Relaxed structures: Rb3KH4

In Rb3KH4, one H atom in 16 (next to 2 K and 4 Rb) was replaced by O or F. All runs used one cell of 32 atoms, in which the atoms and the lattice relaxed.

Rb3KH4 (Pm-3m), relaxed in r2SCAN:
{"group": "Pm-3m", "cell": {"a": 5.929}, "sites": [["H", "1b", 0.5, 0.5, 0.5], ["H", "3d", 0, 0, 0.5], ["K", "1a", 0, 0, 0], ["Rb", "3c", 0, 0.5, 0.5]]}

O substituting for H (next to 2 K and 4 Rb) in Rb3KH4 (Pm-3m), 1 in 16, spin-polarized, relaxed in r2SCAN:
{"group": "I4/mmm", "cell": {"a": 11.778, "c": 11.827}, "sites": [["H", "2a", 0, 0, 0], ["H", "4c", 0, 0.5, 0], ["H", "8h", 0.2497, 0.2497, 0], ["H", "16n", 0, 0.2515, 0.2501], ["K", "4d", 0, 0.5, 0.25], ["K", "4e", 0, 0, 0.263], ["O", "2b", 0, 0, 0.5], ["Rb", "8f", 0.25, 0.25, 0.25], ["Rb", "8i", 0, 0.249, 0], ["Rb", "8j", 0, 0.2399, 0.5]]}

O substituting for H (next to 2 K and 4 Rb) in Rb3KH4 (Pm-3m), 1 in 16, spin-polarized, relaxed in PBEsol:
{"group": "I4/mmm", "cell": {"a": 11.627, "c": 11.676}, "sites": [["H", "2a", 0, 0, 0], ["H", "4c", 0, 0.5, 0], ["H", "8h", 0.2493, 0.2493, 0], ["H", "16n", 0, 0.2519, 0.2497], ["K", "4d", 0, 0.5, 0.25], ["K", "4e", 0, 0, 0.2651], ["O", "2b", 0, 0, 0.5], ["Rb", "8f", 0.25, 0.25, 0.25], ["Rb", "8i", 0, 0.2493, 0], ["Rb", "8j", 0, 0.238, 0.5]]}

F substituting for H (next to 2 K and 4 Rb) in Rb3KH4 (Pm-3m), 1 in 16, relaxed in r2SCAN:
{"group": "I4/mmm", "cell": {"a": 11.797, "c": 11.802}, "sites": [["F", "2b", 0, 0, 0.5], ["H", "2a", 0, 0, 0], ["H", "4c", 0, 0.5, 0], ["H", "8h", 0.2489, 0.2489, 0.5], ["H", "16n", 0, 0.2481, 0.2516], ["K", "4d", 0, 0.5, 0.25], ["K", "4e", 0, 0, 0.2594], ["Rb", "8f", 0.25, 0.25, 0.25], ["Rb", "8i", 0, 0.2494, 0], ["Rb", "8j", 0, 0.2427, 0.5]]}

F substituting for H (next to 2 K and 4 Rb) in Rb3KH4 (Pm-3m), 1 in 16, relaxed in PBEsol:
{"group": "I4/mmm", "cell": {"a": 11.659, "c": 11.664}, "sites": [["F", "2b", 0, 0, 0.5], ["H", "2a", 0, 0, 0], ["H", "4c", 0, 0.5, 0], ["H", "8h", 0.249, 0.249, 0.5], ["H", "16n", 0, 0.2483, 0.2514], ["K", "4d", 0, 0.5, 0.25], ["K", "4e", 0, 0, 0.2578], ["Rb", "8f", 0.25, 0.25, 0.25], ["Rb", "8i", 0, 0.2496, 0], ["Rb", "8j", 0, 0.2434, 0.5]]}
